Relaxed structures: Mg4CuGaO6

In Mg4CuGaO6, every Mg atom was replaced by Zn or Cd. Each began in the structure of Mg4CuGaO6, and the atoms and the lattice relaxed within its symmetry.

Mg4CuGaO6 (P2/m), unstable to distortion according to a learned potential, relaxed in LDA (SIESTA):
{"group": "P2/m", "cell": {"a": 5.192, "b": 2.993, "c": 7.212, "beta": 93.35}, "sites": [["Cu", "1a", 0, 0, 0], ["Ga", "1e", 0.5, 0.5, 0], ["Mg", "2m", 0.3414, 0, 0.6594], ["Mg", "2n", 0.1481, 0.5, 0.3238], ["O", "1c", 0, 0, 0.5], ["O", "1h", 0.5, 0.5, 0.5], ["O", "2m", 0.335, 0, 0.1595], ["O", "2n", 0.214, 0.5, 0.8199]]}

Zn4CuGaO6 (P2/m), unstable to distortion according to a learned potential, relaxed in LDA (SIESTA):
{"group": "P2/m", "cell": {"a": 5.22, "b": 2.988, "c": 7.262, "beta": 92.75}, "sites": [["Cu", "1a", 0, 0, 0], ["Ga", "1e", 0.5, 0.5, 0], ["O", "1c", 0, 0, 0.5], ["O", "1h", 0.5, 0.5, 0.5], ["O", "2m", 0.3362, 0, 0.1532], ["O", "2n", 0.2088, 0.5, 0.8229], ["Zn", "2m", 0.3397, 0, 0.6594], ["Zn", "2n", 0.1497, 0.5, 0.326]]}

Cd4CuGaO6 (P2/m), unstable to distortion according to a learned potential, relaxed in LDA (SIESTA):
{"group": "P2/m", "cell": {"a": 5.65, "b": 3.135, "c": 7.792, "beta": 90.54}, "sites": [["Cd", "2m", 0.3229, 0, 0.3285], ["Cd", "2n", 0.1653, 0.5, 0.6839], ["Cu", "1a", 0, 0, 0], ["Ga", "1e", 0.5, 0.5, 0], ["O", "1c", 0, 0, 0.5], ["O", "1h", 0.5, 0.5, 0.5], ["O", "2m", 0.3672, 0, 0.854], ["O", "2n", 0.19, 0.5, 0.1265]]}
